Relaxed structures: Ba5Ag

Films of Ba5Ag with (110) faces were cut to different thicknesses. Each has the bulk's composition, and bare surfaces. The in-plane lattice was held at the bulk's, and all atoms relaxed.

The (110) surface of Ba5Ag (P4/mmm), 5.9 Å film, relaxed in r2SCAN:
12
Lattice="18.3597 0 0 0 5.9787 0 0 0 15.9298" pbc="T T F"
Ba 3.502 0 6.384
Ba 14.858 0 6.384
Ba 0 2.989 6.38
Ba 7.145 2.989 6.432
Ba 11.215 2.989 6.432
Ag 9.18 0 6.922
Ag 9.18 2.989 9.008
Ba 7.145 0 9.498
Ba 11.215 0 9.498
Ba 3.502 2.989 9.545
Ba 14.858 2.989 9.545
Ba 0 0 9.55

The (110) surface of Ba5Ag (P4/mmm), 5.9 Å film, relaxed in PBEsol:
12
Lattice="17.0625 0 0 0 5.8596 0 0 0 15.9298" pbc="T T F"
Ba 3.213 0 6.423
Ba 13.85 0 6.423
Ba 0 2.93 6.41
Ba 6.574 2.93 6.453
Ba 10.488 2.93 6.453
Ag 8.531 0 6.917
Ag 8.531 2.93 9.013
Ba 0 0 9.52
Ba 6.574 0 9.477
Ba 10.488 0 9.477
Ba 3.213 2.93 9.507
Ba 13.85 2.93 9.507

The (110) surface of Ba5Ag (P4/mmm), 11.7 Å film, relaxed in r2SCAN:
24
Lattice="18.3597 0 0 0 5.9787 0 0 0 21.7894" pbc="T T F"
Ba 0 2.989 6.044
Ba 3.576 0 6.171
Ba 14.783 0 6.171
Ba 7.191 2.989 6.475
Ba 11.169 2.989 6.475
Ag 9.18 0 6.783
Ba 0 0 9.248
Ba 3.518 2.989 9.312
Ag 9.18 2.989 9.268
Ba 14.842 2.989 9.312
Ba 7.194 0 9.473
Ba 11.166 0 9.473
Ba 7.194 2.989 12.316
Ba 11.166 2.989 12.316
Ba 3.518 0 12.478
Ag 9.18 0 12.521
Ba 14.842 0 12.478
Ba 0 2.989 12.541
Ag 9.18 2.989 15.006
Ba 7.191 0 15.314
Ba 11.169 0 15.314
Ba 3.576 2.989 15.618
Ba 14.783 2.989 15.618
Ba 0 0 15.745

The (110) surface of Ba5Ag (P4/mmm), 11.7 Å film, relaxed in PBEsol:
24
Lattice="17.0625 0 0 0 5.8596 0 0 0 21.7894" pbc="T T F"
Ba 0 2.93 6.223
Ba 3.278 0 6.316
Ba 13.784 0 6.316
Ba 6.613 2.93 6.549
Ba 10.45 2.93 6.549
Ag 8.531 0 6.833
Ba 0 0 9.329
Ag 8.531 2.93 9.299
Ba 3.222 2.93 9.372
Ba 13.84 2.93 9.372
Ba 6.617 0 9.498
Ba 10.446 0 9.498
Ba 6.617 2.93 12.291
Ba 10.446 2.93 12.291
Ba 3.222 0 12.418
Ba 13.84 0 12.418
Ag 8.531 0 12.491
Ba 0 2.93 12.46
Ag 8.531 2.93 14.957
Ba 6.613 0 15.24
Ba 10.45 0 15.24
Ba 3.278 2.93 15.473
Ba 13.784 2.93 15.473
Ba 0 0 15.566
